Relaxed structures: TaW

The crystal structure of TaW was changed from Cmmm to CsCl type or CuPt type. The composition was held, and the atoms and the lattice relaxed within each structure's symmetry.

TaW (R-3m), unstable to distortion according to a learned potential, relaxed in PBEsol (GPAW):
{"group": "R-3m", "cell": {"a": 2.817, "c": 14.902}, "sites": [["Ta", "3a", 0, 0, 0], ["W", "3b", 0, 0, 0.5]]}
